Relaxed structures: WMoS2Se2

Sheets with different numbers of (100) layers were taken from layered WMoS2Se2, stacked as in the bulk. Indices refer to the conventional cell of the ordered crystal (C2/m). On the hexagonal axes of the simpler crystal in which Mo and W aren't told apart, (100) is of the type {0001}. Each sheet stands free in vacuum, and its atoms and in-plane lattice relaxed.

WMoS2Se2 (C2/m), relaxed in rVV10 (our DFT code):
{"group": "C2/m", "cell": {"a": 26.342, "b": 3.289, "c": 5.698, "beta": 102.49}, "sites": [["Mo", "4i", 0.1186, 0.5, 0.6174], ["S", "4i", 0.0585, 0.5, 0.8924], ["S", "4i", 0.0585, 0, 0.3912], ["Se", "4i", 0.1853, 0.5, 0.0187], ["Se", "4i", 0.1856, 0, 0.5188], ["W", "4i", 0.1182, 0, 0.1196]]}

WMoS2Se2 (C2/m), relaxed in r2SCAN+D3(BJ) (our DFT code):
{"group": "C2/m", "cell": {"a": 26.254, "b": 3.237, "c": 5.608, "beta": 102.33}, "sites": [["Mo", "4i", 0.1189, 0.5, 0.6201], ["S", "4i", 0.0595, 0, 0.7268], ["S", "4i", 0.0595, 0.5, 0.2255], ["Se", "4i", 0.1846, 0.5, 0.3511], ["Se", "4i", 0.1848, 0, 0.8517], ["W", "4i", 0.1186, 0, 0.1173]]}

A sheet of WMoS2Se2 (C2/m), 1 layer, relaxed in HSE06+D3 (VASP):
6
Lattice="5.5492 0 0 0 3.204 0 0 0 16.2692" pbc="T T F"
S 1.849 0 6.525
S 4.625 1.602 6.523
W 0.006 0 8.042
Mo 2.769 1.602 8.05
Se 1.852 0 9.738
Se 4.622 1.602 9.736

A sheet of WMoS2Se2 (C2/m), 1 layer, relaxed in rVV10 (our DFT code):
6
Lattice="5.6846 0 0 0 3.2813 0 0 0 16.2692" pbc="T T F"
S 1.892 0 6.497
S 4.741 1.641 6.497
W 0.008 0 8.037
Mo 2.836 1.641 8.046
Se 1.895 0 9.771
Se 4.737 1.641 9.766

A sheet of WMoS2Se2 (C2/m), 1 layer, relaxed in r2SCAN+D3(BJ) (our DFT code):
6
Lattice="5.6071 0 0 0 3.2367 0 0 0 16.2692" pbc="T T F"
S 1.865 0 6.522
S 4.677 1.618 6.522
W 0.007 0 8.042
Mo 2.797 1.618 8.05
Se 1.868 0 9.742
Se 4.673 1.618 9.736

A sheet of WMoS2Se2 (C2/m), 2 layers, relaxed in HSE06+D3 (VASP):
12
Lattice="5.5481 0 0 0 3.2035 0 0 0 22.8522" pbc="T T F"
S 1.847 0 6.471
S 4.624 1.602 6.469
W 0.005 0 7.988
Mo 2.768 1.602 7.995
Se 1.851 0 9.682
Se 4.62 1.602 9.68
Se 3.702 0 13.173
Se 0.923 1.602 13.17
Mo 0.006 0 14.857
W 2.769 1.602 14.864
S 3.699 0 16.384
S 0.927 1.602 16.382

A sheet of WMoS2Se2 (C2/m), 2 layers, relaxed in rVV10 (our DFT code):
12
Lattice="5.6895 0 0 0 3.2842 0 0 0 22.8522" pbc="T T F"
S 1.891 0 6.485
S 4.743 1.642 6.485
W 0.006 0 8.025
Mo 2.836 1.642 8.034
Se 1.894 0 9.758
Se 4.739 1.642 9.753
Se 3.795 0 13.1
Se 0.951 1.642 13.094
Mo 0.009 0 14.818
W 2.839 1.642 14.828
S 3.791 0 16.367
S 0.954 1.642 16.367

A sheet of WMoS2Se2 (C2/m), 2 layers, relaxed in r2SCAN+D3(BJ) (our DFT code):
12
Lattice="5.6068 0 0 0 3.2366 0 0 0 22.8522" pbc="T T F"
S 1.864 0 6.527
S 4.675 1.618 6.528
W 0.006 0 8.048
Mo 2.796 1.618 8.056
Se 1.867 0 9.746
Se 4.672 1.618 9.741
Se 3.739 0 13.111
Se 0.936 1.618 13.106
Mo 0.008 0 14.796
W 2.798 1.618 14.804
S 3.735 0 16.324
S 0.939 1.618 16.325

A sheet of WMoS2Se2 (C2/m), 3 layers, relaxed in HSE06+D3 (VASP):
18
Lattice="5.548 0 0 0 3.2033 0 0 0 29.1284" pbc="T T F"
S 1.847 0 6.393
S 4.623 1.602 6.392
W 0.005 0 7.911
Mo 2.767 1.602 7.918
Se 1.85 0 9.605
Se 4.62 1.602 9.602
Se 3.7 0 13.095
Se 0.922 1.602 13.093
Mo 0.005 0 14.779
W 2.767 1.602 14.786
S 3.697 0 16.303
S 0.925 1.602 16.301
S 1.853 0 19.54
S 4.625 1.602 19.542
Mo 5.545 0 21.064
W 2.783 1.602 21.056
Se 1.85 0 22.75
Se 4.628 1.602 22.752

A sheet of WMoS2Se2 (C2/m), 3 layers, relaxed in rVV10 (our DFT code):
18
Lattice="5.6927 0 0 0 3.286 0 0 0 29.1284" pbc="T T F"
S 1.891 0 6.484
S 4.744 1.643 6.484
W 0.005 0 8.023
Mo 2.837 1.643 8.032
Se 1.894 0 9.756
Se 4.741 1.643 9.75
Se 3.795 0 13.088
Se 0.95 1.643 13.082
Mo 0.008 0 14.806
W 2.839 1.643 14.816
S 3.793 0 16.353
S 0.953 1.643 16.353
S 1.903 0 19.372
S 4.743 1.643 19.373
Mo 5.688 0 20.92
W 2.856 1.643 20.909
Se 1.9 0 22.637
Se 4.745 1.643 22.643

A sheet of WMoS2Se2 (C2/m), 3 layers, relaxed in r2SCAN+D3(BJ) (our DFT code):
18
Lattice="5.6073 0 0 0 3.2367 0 0 0 29.1284" pbc="T T F"
S 1.863 0 6.528
S 4.675 1.618 6.529
W 0.005 0 8.048
Mo 2.796 1.618 8.056
Se 1.867 0 9.747
Se 4.672 1.618 9.741
Se 3.738 0 13.11
Se 0.936 1.618 13.104
Mo 0.007 0 14.794
W 2.797 1.618 14.803
S 3.735 0 16.32
S 0.938 1.618 16.32
S 1.874 0 19.385
S 4.671 1.618 19.385
Mo 5.602 0 20.911
W 2.812 1.618 20.902
Se 1.871 0 22.597
Se 4.673 1.618 22.602
